Computed properties of SrCaSiO4 (Cmcm)

This crystal was modelled from Ca2GeO4 (I4/mmm) by replacing 50% of the Ca by Sr in an ordered pattern, then replacing Ge by Si.

r2SCAN: meta-GGA DFT (VASP), gave the structure
HSE06: hybrid DFT (VASP), at the r2SCAN geometry
PBEsol: plane-wave DFT (VASP), relaxed for itself
MACE-MPA-0: machine-learned potential, relaxed for itself

Computing times, on virtual CPUs of a shared AMD EPYC server
Method | k-points | One run
r2SCAN (VASP) | 5×5×5 | 3.8 min on 1 CPU
PBEsol (VASP) | 5×5×5 | 2.2 min on 1 CPU
mBJ (VASP) | 5×5×5 | 4.6 min on 1 CPU
DD-r2SCANH (VASP) | 3×3×3 | 3 min on 16 CPUs
HSE06 (VASP) | 3×3×3 | 3.7 min on 16 CPUs
MACE-MPA-0 | n/a | under 1 s on 1 CPU
One run is the wall time to compute the 14-atom cell from scratch, at fixed geometry with those k-points, plus any analysis of its bands, orbitals and charges, which differs between methods. One run of DD-r2SCANH (VASP) leaves out the run for its permittivity. Semilocal runs correct the energies, forces and stresses of HSE06 (VASP) for a coarse k-mesh, and a single run's time leaves them out.

The HSE06 k-mesh is coarse, which can put its gap about 0.05 eV off.

The crystal is orthorhombic (Cmcm). Its primitive cell in POSCAR format:
SrCaSiO4
1.0
-3.6414 3.6414 0
-3.6406 -3.6406 0
1.8203 1.8203 6.0044
O Sr Ca Si
8 2 2 2
Direct
0.75 0.25 0
0.25 0.75 0
0.25 0.25 0
0.75 0.75 0
0 0.1478 0.2956
0.5 0.6529 0.3057
0.5 0.3522 0.7044
0 0.8471 0.6943
0 0.3512 0.7024
0.5 0.1488 0.2976
0.5 0.8587 0.7174
0 0.6413 0.2826
0 0.9993 0.9986
0.5 0.5007 0.0014

Si has 6 O at 1.78 to 1.83 Å.

Property | r2SCAN | HSE06 | PBEsol | MACE-MPA-0
Band gap (eV) | 4.79 | 5.96 | 4.19 | n/a
Formation energy (eV/atom) | −3.134 | n/a | −2.999 | −2.973
Volume per atom (Å³) | 11.37 | n/a | 11.27 | 11.70
Mean static permittivity | n/a | n/a | 17.0 | n/a
Bulk modulus (GPa) | 153 | n/a | 150 | 132
Harmonic-mean electron mass (m_e) | 0.588 | 0.567 | 0.571 | n/a

In r2SCAN the gap is direct; the valence edge is mainly O p; the conduction edge is mainly Ca d and Sr d.

At 0 K, PBEsol finds no imaginary vibration at the zone centre.